Relaxed structures from a DFT study of interstitial P in AlAs (F-43m)

They can include metastable forms and reference structures, such as a clean host or a free molecule. Learned potentials proposed many of the starting structures, and made any amorphous part.

A periodic cell (Al64As64P, atomic moments summing to 0.4 μB), relaxed in r2SCAN:
129
Lattice="-11.3574 0 11.3574 0 11.3574 11.3574 -11.3574 11.3574 0" pbc="T T T"
Al -2.87 2.881 0.013
Al -5.653 5.646 0.007
Al -0.246 0.291 0.28
Al -5.696 2.859 2.84
Al -2.85 5.7 2.849
Al -8.526 11.347 2.833
Al -2.931 0.046 2.925
Al -0.011 2.888 2.877
As -7.104 7.11 4.249
As -4.266 4.272 4.26
As -9.948 9.942 4.252
As -12.787 12.8 4.272
Al -5.644 0.019 5.638
Al -8.519 2.866 5.668
Al -2.848 2.852 5.687
Al -11.358 5.683 5.678
Al -5.679 5.699 5.672
Al -14.187 8.509 5.679
Al -8.52 8.526 5.671
Al -11.366 11.362 5.675
Al -8.508 14.175 5.673
Al -11.368 16.998 5.657
As -7.097 4.278 7.093
As -9.939 7.109 7.093
As -4.254 7.102 7.099
As -12.779 9.941 7.096
As -7.095 9.936 7.096
As -15.621 12.79 7.099
As -9.938 12.771 7.095
As -12.783 15.607 7.099
Al -8.343 0.151 8.367
Al -11.344 2.869 8.532
Al -5.672 2.864 8.516
Al -14.189 5.679 8.515
Al -8.512 5.699 8.513
Al -11.358 8.523 8.517
Al -5.67 8.521 8.519
Al -2.821 11.34 8.535
Al -14.202 11.361 8.513
Al -8.516 11.353 8.515
Al -11.359 14.188 8.516
Al -5.668 14.174 8.511
Al -14.22 17.002 8.514
Al -8.506 16.999 8.499
Al -11.294 19.8 8.506
As -9.937 4.293 9.942
As -12.781 7.108 9.938
As -7.092 7.108 9.94
As -15.622 9.939 9.929
As -9.937 9.939 9.938
As -4.252 9.938 9.948
As -12.779 12.772 9.936
As -7.096 12.771 9.936
As -9.937 15.604 9.933
As -12.804 18.406 9.908
As -18.431 12.827 9.96
As -15.622 15.608 9.951
As -10.821 20.963 10.795
Al -11.364 17.023 11.348
Al -8.522 2.88 11.355
Al -11.364 5.698 11.368
Al -5.676 5.683 11.361
Al -14.202 8.524 11.357
Al -8.517 8.521 11.359
Al -17.035 11.355 11.351
Al -11.36 11.354 11.359
Al -5.676 11.36 11.364
Al -14.195 14.186 11.362
Al -8.519 14.189 11.354
Al -14.181 19.876 11.358
As -18.489 9.938 12.733
As -12.787 4.282 12.788
As -15.623 7.107 12.775
As -9.935 7.106 12.784
As -12.778 9.936 12.78
As -7.097 9.939 12.779
As -15.616 12.767 12.779
As -9.938 12.772 12.777
As -4.279 12.803 12.784
As -21.27 12.869 12.845
As -18.446 15.621 12.783
As -12.775 15.608 12.778
As -7.107 15.618 12.774
As -9.928 18.432 12.779
As -15.607 18.453 12.772
As -12.924 21.332 12.916
Al -17.052 8.53 14.179
Al -11.357 8.521 14.205
Al -5.68 8.508 14.188
Al -14.195 11.353 14.203
Al -8.515 11.359 14.2
Al -17.031 14.188 14.197
Al -11.36 14.186 14.197
Al -19.87 17.037 14.196
Al -14.193 17.029 14.194
Al -8.52 17.026 14.204
Al -11.368 19.887 14.184
As -12.777 7.104 15.624
As -15.61 9.927 15.618
As -9.929 9.936 15.622
As -18.448 12.757 15.606
As -12.77 12.765 15.626
As -7.104 12.793 15.614
As -21.277 15.617 15.624
As -15.607 15.606 15.614
As -9.948 15.619 15.612
As -18.448 18.447 15.614
As -12.77 18.453 15.608
As -15.634 21.276 15.633
Al -17.026 11.349 17.036
Al -11.344 11.349 17.046
Al -14.189 14.188 17.039
Al -17.028 17.024 17.031
Al -19.867 19.864 17.034
Al -14.174 8.525 17.061
As -9.945 12.818 18.441
As -18.438 15.588 18.442
As -21.289 18.377 18.399
As -15.608 18.446 18.449
As -18.372 21.299 18.369
As -12.725 9.928 18.498
As -15.594 12.756 18.459
As -12.771 15.616 18.454
Al -17.029 19.868 19.862
P -20.572 20.929 20.575
As -12.826 12.853 21.287
As -15.617 15.616 21.279
As -18.398 18.379 21.278
Al -19.839 19.816 22.65

A periodic cell (Al64As64P, charge +2, atomic moments summing to 0.5 μB), relaxed in r2SCAN:
129
Lattice="-11.3574 0 11.3574 0 11.3574 11.3574 -11.3574 11.3574 0" pbc="T T T"
Al -11.332 11.347 0.013
Al -11.374 14.215 2.908
Al -8.573 11.204 3.034
As -4.245 4.258 4.235
As -7.095 7.101 4.238
As -12.779 12.752 4.255
As -10.014 9.827 4.357
Al -2.81 2.851 5.644
Al -5.65 5.696 5.64
Al -8.494 8.481 5.702
Al -11.386 11.346 5.715
Al -5.639 11.323 5.727
Al -8.518 14.191 5.727
As -7.094 4.282 7.047
As -15.566 12.749 7.022
As -9.981 7.113 7.06
As -4.242 7.1 7.085
As -12.807 9.922 7.107
As -7.097 9.924 7.111
As -9.947 12.762 7.108
As -12.754 15.613 7.08
Al -5.549 2.908 8.354
Al -8.516 5.748 8.415
Al -2.79 5.701 8.485
Al -11.371 8.52 8.519
Al -5.651 8.518 8.508
Al -14.202 11.352 8.521
Al -8.516 11.352 8.525
Al -11.355 14.194 8.52
Al -5.672 14.19 8.532
Al -8.516 17.035 8.526
As -18.3 12.749 9.709
As -10.05 4.385 9.786
As -12.797 7.1 9.928
As -7.107 7.099 9.909
As -15.629 9.93 9.929
As -9.941 9.93 9.929
As -4.246 9.935 9.938
As -12.774 12.766 9.928
As -7.096 12.771 9.936
As -15.559 15.609 9.892
As -9.934 15.611 9.933
As -12.748 18.466 9.928
Al -8.181 3.286 10.675
Al -5.599 5.713 11.239
Al -8.511 8.531 11.346
Al -5.671 11.358 11.348
Al -14.173 14.184 11.348
Al -11.35 17.026 11.348
Al -14.183 19.867 11.337
Al -14.188 2.837 11.358
Al -11.389 5.722 11.38
Al -14.204 8.52 11.354
Al -17.017 11.34 11.364
Al -11.353 11.352 11.352
Al -8.515 14.191 11.352
Al -5.676 17.03 11.357
Al -8.52 19.859 11.355
As -19.265 13.129 12.544
As -12.749 4.243 12.776
As -15.612 7.097 12.77
As -9.943 7.121 12.761
As -18.488 9.941 12.792
As -12.783 9.94 12.764
As -7.091 9.938 12.762
As -15.617 12.777 12.766
As -9.935 12.771 12.764
As -4.248 12.774 12.766
As -12.773 15.608 12.765
As -7.095 15.613 12.767
As -18.444 15.661 12.789
As -15.618 18.437 12.766
As -9.941 18.45 12.771
As -12.766 21.286 12.776
P -21.447 12.575 13.079
Al -14.181 5.681 14.19
Al -8.585 5.716 14.216
Al -17.016 8.515 14.201
Al -11.366 8.532 14.193
Al -5.687 8.51 14.173
Al -14.19 11.349 14.193
Al -2.843 11.348 14.181
Al -8.515 11.355 14.179
Al -11.353 14.185 14.181
Al -5.67 14.197 14.176
Al -14.206 17.001 14.182
Al -8.514 17.029 14.18
Al -11.384 19.828 14.191
Al -17.004 14.141 14.251
As -12.764 7.099 15.609
As -15.605 9.938 15.617
As -9.929 9.934 15.599
As -12.779 12.776 15.601
As -7.088 12.774 15.589
As -21.276 15.609 15.64
As -15.627 15.609 15.625
As -9.939 15.615 15.594
As -18.449 18.439 15.596
As -12.811 18.428 15.604
As -15.613 21.274 15.588
As -18.463 12.742 15.687
Al -11.347 5.696 17.043
Al -14.178 8.518 17.032
Al -8.518 8.507 17.014
Al -11.361 11.345 17.005
Al -5.675 11.344 16.992
Al -14.202 14.174 17.028
Al -8.506 14.197 16.991
Al -17.047 17.027 17.043
Al -11.373 17.015 17.006
Al -14.21 19.862 17.027
As -9.936 12.781 18.405
As -12.801 15.614 18.433
As -15.625 18.449 18.45
As -18.44 21.281 18.422
As -12.761 9.941 18.452
As -15.594 12.773 18.482
As -18.449 15.614 18.473
As -21.279 18.466 18.46
Al -8.539 11.337 19.787
Al -11.389 14.16 19.801
Al -11.335 8.538 19.874
Al -14.166 11.347 19.892
Al -14.21 17.027 19.87
Al -17.043 19.864 19.868
As -12.737 12.784 21.315
As -15.608 15.611 21.301
As -18.452 18.456 21.299
As -21.256 21.326 21.301

A periodic cell (Al27As27P, charge +1), relaxed in r2SCAN:
55
Lattice="-8.5181 0 8.5181 0 8.5181 8.5181 -8.5181 8.5181 0" pbc="T T T"
Al -11.316 8.52 2.842
Al -5.883 8.541 2.969
As -4.218 4.258 4.213
As -9.9 9.961 4.248
As -7.186 7.026 4.317
Al -2.799 2.856 5.641
Al -8.402 8.631 5.647
Al -5.642 5.641 5.654
Al -11.317 5.669 5.699
As -7.027 4.161 7.03
As -9.575 6.989 6.964
As -12.849 9.984 7.007
As -4.226 7.063 7.068
As -6.988 9.961 7.105
As -9.918 12.773 7.068
Al -8.482 11.343 8.431
Al -11.314 2.84 8.509
Al -8.293 5.582 8.511
Al -5.576 8.505 8.508
Al -0.022 8.506 8.513
Al -14.212 11.337 8.519
Al -5.811 14.127 8.514
Al -11.335 14.172 8.501
Al -12.115 8.551 8.716
P -10.139 7.638 9.126
As -9.897 4.294 9.885
As -6.929 7.057 9.929
As -15.653 9.947 9.93
As -9.84 9.911 9.904
As -4.2 9.947 9.936
As -12.743 12.728 9.91
As -9.94 15.598 9.932
As -7.158 12.698 9.957
As -13.165 6.98 10.164
Al -8.508 2.884 11.343
Al -11.333 5.729 11.278
Al -8.426 8.433 11.319
Al -5.647 11.333 11.347
Al -8.562 14.152 11.348
Al -11.421 11.28 11.358
Al -14.088 14.163 11.381
As -9.927 7.105 12.739
As -7.076 9.903 12.734
As -12.814 9.898 12.792
As -9.953 12.703 12.761
As -15.575 12.79 12.767
As -12.711 15.621 12.805
Al -8.514 5.676 14.154
Al -11.342 8.494 14.18
Al -5.711 8.47 14.159
Al -8.501 11.293 14.162
Al -14.136 11.414 14.206
As -9.938 9.923 15.595
As -15.647 15.61 15.602
As -12.745 12.831 15.668

A periodic cell (Al64As64P, charge +1), relaxed in r2SCAN:
129
Lattice="-11.3574 0 11.3574 0 11.3574 11.3574 -11.3574 11.3574 0" pbc="T T T"
Al -0.028 2.845 2.825
Al -2.851 5.657 2.832
Al -5.734 8.521 2.879
As -4.261 4.228 4.242
As -7.106 7.056 4.256
As -9.94 9.942 4.257
As -12.786 12.761 4.254
Al -8.396 8.604 5.602
Al -5.66 5.648 5.67
Al -11.383 5.686 5.702
Al -0.015 5.667 5.67
Al -11.339 11.367 5.665
Al -14.206 14.177 5.673
As -9.617 6.99 6.939
As -12.92 10.018 7.024
As -7.033 4.172 7.071
As -4.244 7.076 7.081
As -7.027 9.949 7.096
As -15.654 12.765 7.072
As -9.948 12.783 7.085
As -12.786 15.596 7.088
Al -8.463 11.39 8.434
Al -11.36 2.843 8.521
Al -8.35 5.589 8.527
Al -5.618 8.503 8.518
Al -0.013 8.508 8.517
Al -14.298 11.384 8.53
Al -17.02 14.155 8.534
Al -11.375 14.186 8.515
Al -5.725 14.163 8.511
Al -14.192 17.016 8.515
Al -8.549 17.02 8.516
Al -12.16 8.571 8.724
P -10.134 7.734 9.072
As -9.939 4.29 9.904
As -6.984 7.064 9.948
As -4.237 9.94 9.942
As -15.7 9.951 9.949
As -9.806 9.957 9.919
As -18.494 12.788 9.941
As -12.806 12.752 9.917
As -7.12 12.752 9.947
As -15.594 15.583 9.938
As -9.963 15.597 9.939
As -12.782 18.441 9.938
As -13.19 6.982 10.161
Al -11.37 5.728 11.305
Al -11.459 11.299 11.343
Al -8.544 2.862 11.353
Al -8.436 8.464 11.362
Al -5.674 11.339 11.356
Al -17.094 11.378 11.377
Al -0.009 11.36 11.356
Al -14.197 14.175 11.373
Al -8.562 14.159 11.351
Al -2.849 14.192 11.361
Al -16.97 17.002 11.385
Al -11.373 17.021 11.363
Al -5.749 17.005 11.371
Al -14.185 19.867 11.362
Al -8.547 19.871 11.367
Al -14.431 8.543 11.497
As -12.776 4.274 12.747
As -9.952 7.116 12.747
As -9.979 12.702 12.74
As -18.489 9.937 12.791
As -12.84 9.902 12.789
As -7.077 9.919 12.784
As -21.314 12.793 12.77
As -15.635 12.774 12.784
As -4.267 12.768 12.774
As -18.459 15.619 12.77
As -12.778 15.597 12.789
As -7.156 15.573 12.785
As -15.585 18.447 12.8
As -9.958 18.443 12.786
As -12.775 21.292 12.783
As -15.743 7.051 12.862
Al -8.541 5.676 14.169
Al -11.376 8.501 14.193
Al -8.535 11.315 14.178
Al -2.85 11.345 14.19
Al -19.893 11.381 14.19
Al -14.217 11.367 14.213
Al -17.047 14.201 14.199
Al -11.367 14.164 14.195
Al -5.7 14.173 14.19
Al -14.183 17.021 14.218
Al -8.552 17.014 14.201
Al -17.039 19.848 14.196
Al -11.363 19.871 14.201
As -12.793 7.083 15.605
As -15.626 9.934 15.617
As -9.964 9.924 15.607
As -18.464 12.782 15.617
As -12.791 12.781 15.631
As -7.132 12.753 15.593
As -21.315 15.619 15.594
As -15.624 15.617 15.625
As -9.961 15.604 15.641
As -18.488 18.447 15.599
As -12.782 18.468 15.643
As -15.647 21.291 15.599
Al -14.196 8.511 17.027
Al -8.548 8.502 17.028
Al -11.37 11.348 17.036
Al -5.721 11.336 17.023
Al -17.005 11.388 17.025
Al -19.893 14.207 17.011
Al -8.526 14.167 17.035
Al -17.083 17.02 17.018
Al -14.282 19.845 17.01
Al -14.192 14.222 17.051
As -15.69 18.449 18.449
As -12.786 9.932 18.454
As -15.605 12.795 18.462
As -9.96 12.774 18.455
As -18.485 15.604 18.453
As -12.794 15.658 18.502
As -21.318 18.442 18.452
As -18.497 21.288 18.451
Al -14.189 11.363 19.875
Al -8.545 11.354 19.879
Al -14.358 16.973 19.872
Al -17.099 19.868 19.883
As -12.779 12.788 21.296
As -15.704 15.556 21.319
As -18.499 18.441 21.304
As -21.315 21.29 21.298

A periodic cell (Al27As27P, charge +1), relaxed in r2SCAN:
55
Lattice="-8.5181 0 8.5181 0 8.5181 8.5181 -8.5181 8.5181 0" pbc="T T T"
Al -0.099 0.091 0.077
Al -5.653 5.642 0.061
Al -2.764 0.088 2.749
Al -0.09 2.801 2.756
Al -2.857 5.669 2.847
Al -5.661 2.842 2.859
Al -8.486 5.666 2.877
Al -5.672 8.493 2.868
As -4.244 4.245 4.279
As -7.073 7.077 4.289
As -9.915 9.931 4.29
Al -5.682 0.092 5.679
Al -8.502 2.842 5.699
Al -11.301 5.643 5.709
Al -5.661 5.653 5.702
Al -0.118 5.683 5.686
Al -8.494 8.492 5.692
Al -2.853 8.498 5.701
Al -5.639 11.275 5.723
Al -11.35 11.353 5.695
As -7.084 4.244 7.12
As -9.929 7.102 7.113
As -4.242 7.068 7.119
As -12.742 9.932 7.136
As -7.097 9.909 7.123
As -9.931 12.732 7.151
Al -8.514 5.669 8.506
Al -5.66 8.497 8.511
Al -14.182 11.354 8.529
Al -11.342 14.181 8.536
Al -11.326 8.507 8.555
Al -8.491 11.323 8.562
As -9.971 4.279 9.908
As -7.101 7.099 9.906
As -4.275 9.955 9.917
As -12.725 12.732 9.948
As -12.769 7.102 9.952
As -15.591 9.933 9.963
As -9.896 9.901 9.982
As -7.091 12.759 9.97
As -9.912 15.588 9.967
Al -5.671 5.682 11.247
Al -8.475 8.472 11.402
Al -11.316 11.322 11.389
As -12.633 15.609 12.75
As -9.975 7.102 12.775
As -12.757 9.909 12.782
As -7.103 9.962 12.776
As -15.61 12.634 12.786
As -9.911 12.759 12.79
P -14.761 14.761 13.645
As -9.965 9.958 15.603
As -12.79 12.781 15.606
As -15.65 15.609 15.769
Al -11.387 11.369 17.011

A periodic cell (Al27As27P, charge +1), relaxed in r2SCAN:
55
Lattice="-8.5181 0 8.5181 0 8.5181 8.5181 -8.5181 8.5181 0" pbc="T T T"
Al -8.519 8.52 0.006
Al -2.787 2.779 0.191
Al -5.704 5.687 0.194
Al -5.687 2.806 2.89
Al -2.817 5.685 2.886
As -7.118 7.121 4.241
As -9.901 9.902 4.245
As -4.258 4.253 4.26
Al -2.829 2.807 5.629
Al -5.697 5.685 5.637
Al -8.505 8.508 5.702
Al -11.416 5.604 5.928
Al -5.608 11.398 5.855
As -7.157 4.271 7.018
As -4.281 7.142 7.024
As -12.759 9.864 7.012
As -9.886 12.739 7.008
As -9.928 7.102 7.135
As -7.097 9.935 7.126
Al -5.72 2.777 8.327
Al -2.801 5.69 8.322
Al -8.516 5.652 8.518
Al -11.367 8.514 8.529
Al -5.661 8.515 8.512
Al -8.519 11.358 8.523
As -12.753 12.729 9.579
As -7.11 7.11 9.904
As -15.582 9.949 9.895
As -9.946 9.944 9.922
As -9.95 15.569 9.867
As -9.87 4.271 10.026
As -12.75 7.14 10.016
As -4.269 9.866 10.025
As -7.144 12.74 10.027
Al -5.617 5.601 11.068
Al -11.43 11.409 11.209
Al -8.533 8.519 11.344
Al -11.288 16.969 11.327
Al -14.202 8.562 11.378
Al -16.958 11.321 11.367
Al -8.555 14.221 11.36
As -9.918 7.126 12.799
As -7.132 9.907 12.797
As -12.784 10.022 12.78
As -15.537 12.805 12.821
As -10.025 12.808 12.756
P -12.85 13.11 12.768
As -12.777 15.595 12.797
Al -11.351 8.57 14.183
Al -8.592 11.332 14.186
Al -16.999 14.237 14.212
Al -14.27 16.976 14.236
As -9.963 9.951 15.663
As -15.6 15.575 15.702
As -12.78 12.738 15.964

A periodic cell (Al27As27P, atomic moments summing to 0.5 μB), relaxed in r2SCAN:
55
Lattice="-8.5181 0 8.5181 0 8.5181 8.5181 -8.5181 8.5181 0" pbc="T T T"
Al -5.698 8.492 2.83
Al -8.556 11.324 2.847
Al -2.874 5.643 2.859
As -7.123 7.066 4.232
As -4.295 4.196 4.251
As -9.969 9.899 4.263
Al -5.701 5.642 5.632
Al -8.531 8.477 5.653
Al -2.855 8.506 5.679
Al -11.39 11.313 5.688
Al -5.689 11.326 5.678
Al -8.568 14.155 5.711
As -4.209 7.013 7.011
As -7.084 4.24 7.089
As -9.96 7.086 7.084
As -12.803 9.899 7.117
As -7.12 9.918 7.056
As -9.964 12.71 7.125
Al -5.387 8.689 8.22
Al -8.627 5.54 8.425
Al -11.319 2.888 8.464
Al -11.373 8.486 8.536
Al -0.033 8.492 8.523
Al -14.219 11.323 8.531
Al -8.529 11.291 8.535
Al -11.375 14.153 8.529
Al -5.705 14.164 8.525
As -9.997 4.211 9.947
As -12.797 7.066 9.941
As -15.648 9.915 9.942
As -4.143 10.057 9.895
As -7.119 12.727 9.934
As -12.818 12.76 9.949
As -9.971 15.586 9.937
As -9.926 9.865 9.969
As -6.179 8.018 10.306
P -7.784 6.414 10.369
Al -2.874 8.504 11.334
Al -5.711 11.282 11.344
Al -8.545 14.152 11.343
Al -8.556 8.417 11.44
Al -11.368 11.319 11.358
Al -14.265 14.115 11.398
As -10.019 7.065 12.846
As -12.8 9.914 12.774
As -7.155 9.921 12.823
As -15.659 12.701 12.844
As -9.959 12.753 12.779
As -12.807 15.595 12.786
Al -8.538 11.346 14.223
Al -11.378 14.171 14.187
Al -14.24 17.009 14.216
As -9.953 9.926 15.616
As -12.804 12.774 15.598
As -15.654 15.583 15.633

A periodic cell (Al27As27P, atomic moments summing to 0.5 μB), relaxed in r2SCAN:
55
Lattice="-8.5181 0 8.5181 0 8.5181 8.5181 -8.5181 8.5181 0" pbc="T T T"
Al -2.845 2.834 0.018
Al -8.513 8.512 0.082
Al -2.829 5.636 2.869
Al -8.512 11.38 2.9
Al -5.766 8.331 3.03
As -9.913 9.915 4.23
As -4.284 4.255 4.263
As -7.208 6.954 4.373
Al -5.686 0.05 5.647
Al -2.717 2.898 5.564
Al -5.705 5.647 5.703
Al -8.582 8.476 5.72
Al -2.835 8.497 5.728
Al -5.706 11.331 5.719
As -12.638 10.002 6.878
As -7.26 4.313 7.023
As -10.059 7.108 7.125
As -4.293 7.093 7.104
As -7.154 9.924 7.108
As -9.893 12.823 7.071
Al -5.409 3.263 8.045
Al -8.595 5.72 8.527
Al -2.765 5.76 8.479
Al -5.711 8.523 8.519
Al -8.575 11.339 8.523
Al -11.518 8.54 8.552
Al -5.7 14.163 8.555
As -13.897 10.083 9.581
As -7.156 7.124 9.927
As -10.025 9.929 9.921
As -4.284 9.94 9.937
As -7.156 12.756 9.943
As -12.727 12.96 9.876
As -9.923 4.238 9.959
As -12.817 7.011 10.014
As -9.947 15.619 9.964
P -15.952 9.585 10.405
Al -5.704 5.73 11.324
Al -8.585 8.532 11.344
Al -11.572 11.268 11.274
Al -2.863 8.523 11.353
Al -5.708 11.357 11.352
Al -8.604 14.125 11.383
As -10.094 12.706 12.723
As -9.941 7.094 12.799
As -7.15 9.948 12.755
As -15.575 12.801 12.784
As -12.805 15.631 12.767
As -12.84 9.863 12.864
Al -8.618 11.335 14.139
Al -11.414 14.173 14.188
Al -16.971 14.254 14.215
As -12.804 12.759 15.642
As -9.924 9.922 15.665
As -15.564 15.685 15.671

A periodic cell (Al27As27P, atomic moments summing to 0.5 μB), relaxed in r2SCAN:
55
Lattice="-8.5181 0 8.5181 0 8.5181 8.5181 -8.5181 8.5181 0" pbc="T T T"
Al -0.038 2.846 2.844
Al -5.681 2.865 2.818
Al -2.825 5.676 2.895
Al -5.913 8.495 3.059
As -9.953 9.928 4.25
As -4.283 4.295 4.25
As -7.262 7.014 4.395
Al -2.807 2.929 5.579
Al -5.724 5.631 5.731
Al -8.592 8.505 5.733
Al -2.887 8.514 5.716
Al -5.726 11.38 5.723
As -12.744 10.033 6.885
As -9.917 12.84 7.047
As -7.088 4.15 7.142
As -9.937 6.967 7.066
As -4.284 7.064 7.116
As -7.118 9.931 7.101
Al -10.957 8.843 8.098
Al -8.486 5.618 8.528
Al -5.689 8.511 8.516
Al -0.049 8.521 8.53
Al -2.873 11.375 8.519
Al -8.402 11.499 8.45
Al -11.373 14.159 8.519
Al -14.142 11.203 8.553
P -12.403 8.917 9.807
As -9.705 10.077 9.849
As -9.972 4.278 9.946
As -7.089 7.067 9.924
As -4.277 9.945 9.931
As -12.784 12.711 9.92
As -7.072 12.856 9.939
As -9.966 15.591 9.934
As -15.683 9.907 9.983
As -13.165 6.861 10.305
Al -11.474 11.11 11.247
Al -8.481 8.533 11.302
Al -2.857 8.51 11.339
Al -14.197 14.141 11.329
Al -8.599 14.142 11.38
As -9.959 7.184 12.74
As -7.101 9.96 12.747
As -10.04 12.644 12.7
As -12.791 15.586 12.733
As -15.645 12.792 12.777
As -12.878 9.912 12.88
Al -8.525 5.755 14.15
Al -5.663 8.527 14.122
Al -11.387 14.13 14.12
Al -8.554 11.348 14.179
As -9.976 9.947 15.627
As -12.807 12.813 15.623
As -15.628 15.697 15.582
Al -14.257 14.239 16.972

A periodic cell (Al27As27P, charge +2, atomic moments summing to 0.5 μB), relaxed in r2SCAN:
55
Lattice="-8.5181 0 8.5181 0 8.5181 8.5181 -8.5181 8.5181 0" pbc="T T T"
Al -5.614 5.649 0.114
Al -8.514 8.553 0.121
Al -5.599 2.831 2.785
Al -8.508 5.698 2.88
Al -11.34 8.546 2.867
As -4.233 4.271 4.258
As -7.089 7.133 4.266
As -9.935 9.975 4.272
Al -5.667 5.705 5.646
Al -8.589 2.864 5.73
Al -2.833 2.852 5.685
Al -11.369 5.7 5.7
Al -8.509 8.554 5.668
Al -14.147 8.502 5.825
Al -8.491 14.143 5.871
As -7.068 4.259 7.049
As -4.22 7.107 7.049
As -9.947 7.149 7.075
As -12.782 10.004 7.133
As -7.106 9.993 7.08
As -9.989 12.778 7.163
Al -8.537 5.665 8.414
Al -5.612 8.584 8.403
Al -11.383 8.522 8.491
Al -8.489 11.404 8.512
Al -11.34 2.878 8.552
Al -5.69 2.887 8.551
Al -2.852 5.727 8.558
As -7.043 7.107 9.736
As -9.88 4.288 9.93
As -4.223 9.925 9.917
As -10.049 10.069 9.864
As -12.735 7.146 9.996
As -15.585 9.988 9.992
As -12.813 12.849 9.956
As -7.099 12.768 9.997
As -9.939 15.624 9.991
Al -8.524 8.645 10.959
Al -11.312 5.657 11.321
Al -5.711 5.751 11.362
Al -14.178 8.557 11.402
Al -17.03 11.384 11.387
Al -11.406 11.448 11.393
P -7.527 7.487 12.745
As -7.119 9.945 12.813
As -12.765 9.995 12.804
As -15.63 12.832 12.808
As -9.946 12.808 12.798
As -12.787 15.663 12.799
As -9.925 7.122 12.9
Al -14.178 11.414 14.226
Al -11.354 8.642 14.276
As -9.906 9.963 15.704
As -12.759 12.807 15.658
As -15.594 15.619 15.799

A periodic cell (Al27As27P, charge +2, atomic moments summing to 0.5 μB), relaxed in r2SCAN:
55
Lattice="-8.5181 0 8.5181 0 8.5181 8.5181 -8.5181 8.5181 0" pbc="T T T"
Al -5.667 2.831 2.901
Al -2.8 5.635 2.865
As -4.231 4.262 4.294
As -7.103 7.129 4.265
P -7.173 9.586 4.261
As -9.891 9.882 4.313
Al -5.601 5.699 5.749
Al -2.836 8.474 5.689
Al -11.322 11.387 5.749
Al -8.523 14.155 5.698
Al -5.719 11.296 5.761
Al -8.599 8.483 5.983
As -7.111 4.286 7.056
As -12.742 9.902 7.065
As -10.004 6.982 7.187
As -4.246 7.131 7.157
As -9.906 12.771 7.163
As -7.105 9.927 7.322
Al -5.622 2.873 8.407
Al -11.355 8.512 8.538
Al -2.841 11.323 8.527
Al -5.696 14.146 8.5
Al -11.352 14.191 8.531
Al -8.488 5.632 8.567
Al -5.639 8.475 8.658
Al -8.552 11.385 8.667
As -15.589 9.927 9.751
As -9.934 4.213 9.942
As -12.717 6.994 9.886
As -12.781 12.767 9.912
As -9.935 15.642 9.906
As -7.106 7.053 9.997
As -9.956 9.899 10.001
As -4.221 9.951 10.015
As -7.072 12.802 10.017
Al -14.107 8.488 11.129
Al -8.478 2.804 11.272
Al -11.379 11.366 11.336
Al -8.591 14.205 11.32
Al -8.514 8.488 11.402
Al -14.178 14.147 11.368
Al -11.346 16.974 11.373
As -9.934 7.062 12.798
As -12.812 9.887 12.762
As -7.092 9.919 12.794
As -15.616 12.721 12.79
As -9.954 12.773 12.774
As -12.772 15.578 12.788
Al -8.516 11.351 14.171
Al -11.393 14.138 14.199
Al -14.187 17.009 14.185
As -9.958 9.953 15.577
As -12.791 12.72 15.627
As -15.594 15.574 15.59
Al -8.54 8.478 16.932

A periodic cell (Al27As27P, charge +3), relaxed in HSE06:
55
Lattice="-8.5181 0 8.5181 0 8.5181 8.5181 -8.5181 8.5181 0" pbc="T T T"
Al -0.168 2.787 2.792
Al -2.895 5.628 2.823
Al -5.761 8.351 2.768
As -4.301 4.224 4.226
As -7.157 7.063 4.255
As -9.991 9.888 4.252
Al -2.887 2.824 5.63
Al -5.702 5.632 5.627
Al -8.567 8.485 5.66
Al -0.132 5.764 5.775
Al -2.747 8.388 5.767
Al -5.725 11.333 5.806
As -12.786 9.894 7.047
As -7.154 4.261 7.055
As -9.981 7.074 7.066
As -4.329 7.077 7.067
As -7.155 9.881 7.093
As -9.96 12.711 7.079
Al -5.746 2.775 8.35
Al -2.731 5.777 8.382
Al -8.568 5.662 8.478
Al -11.39 8.483 8.478
Al -5.702 8.514 8.515
Al -0.043 8.455 8.468
Al -8.523 11.327 8.517
Al -2.893 11.328 8.514
Al -5.712 14.145 8.518
As -12.765 12.766 9.847
As -9.987 4.257 9.889
As -12.79 7.059 9.892
As -7.157 7.091 9.877
P -15.654 9.91 9.921
As -9.95 9.881 9.881
As -4.293 9.917 9.92
As -7.121 12.741 9.921
As -9.934 15.614 9.957
Al -5.714 5.799 11.327
Al -8.524 8.511 11.33
Al -2.889 8.506 11.329
As -14.204 11.34 11.327
Al -11.227 11.331 11.318
Al -5.709 11.323 11.331
Al -8.523 14.146 11.329
As -9.968 7.075 12.707
As -7.122 9.916 12.744
As -12.794 9.857 12.766
As -15.701 12.769 12.788
As -9.949 12.776 12.773
As -12.787 15.61 12.773
Al -8.524 11.326 14.148
Al -5.712 8.508 14.152
Al -11.388 14.174 14.175
As -9.944 9.96 15.614
As -12.79 12.775 15.609
As -15.6 15.604 15.614

A periodic cell (Al27As27P, charge +2, net moment 1 μB), relaxed in HSE06:
55
Lattice="-8.5181 0 8.5181 0 8.5181 8.5181 -8.5181 8.5181 0" pbc="T T T"
Al -8.51 8.51 0.047
Al -2.857 5.69 2.859
Al -8.547 11.391 2.906
Al -5.777 8.362 3.055
As -4.309 4.275 4.24
As -9.952 9.893 4.205
As -7.271 7.009 4.336
Al -2.758 2.901 5.54
Al -5.721 5.704 5.64
Al -8.599 8.519 5.729
Al -2.836 8.48 5.747
Al -5.716 11.344 5.747
As -12.651 9.896 6.895
As -7.284 4.362 6.983
As -10.012 7.076 7.107
As -4.317 7.074 7.116
As -7.149 9.918 7.119
As -9.921 12.756 7.077
Al -5.389 3.279 7.833
Al -2.8 5.684 8.431
Al -11.386 8.486 8.55
Al -5.716 8.52 8.532
Al -8.546 11.335 8.535
Al -2.87 11.352 8.544
Al -5.721 14.179 8.542
Al -8.597 5.716 8.573
As -13.582 10.267 9.701
As -7.145 7.115 9.94
As -9.991 9.933 9.941
As -4.299 9.937 9.935
As -7.142 12.762 9.942
As -9.982 15.597 9.946
As -9.964 4.249 9.963
As -12.859 7.105 9.975
As -12.816 12.787 9.963
P -15.773 9.757 10.258
Al -2.904 8.503 11.335
Al -5.713 11.349 11.343
Al -8.598 14.128 11.343
Al -5.793 5.693 11.383
Al -8.574 8.507 11.364
Al -11.376 11.281 11.431
As -7.141 9.936 12.748
As -9.964 7.099 12.804
As -15.629 12.77 12.832
As -10.017 12.768 12.797
As -12.812 15.587 12.755
As -12.83 9.892 12.869
Al -5.74 8.495 14.132
Al -8.52 5.711 14.221
Al -8.597 11.292 14.151
Al -11.434 14.174 14.219
As -15.608 15.648 15.649
As -9.941 9.931 15.675
As -12.815 12.769 15.66
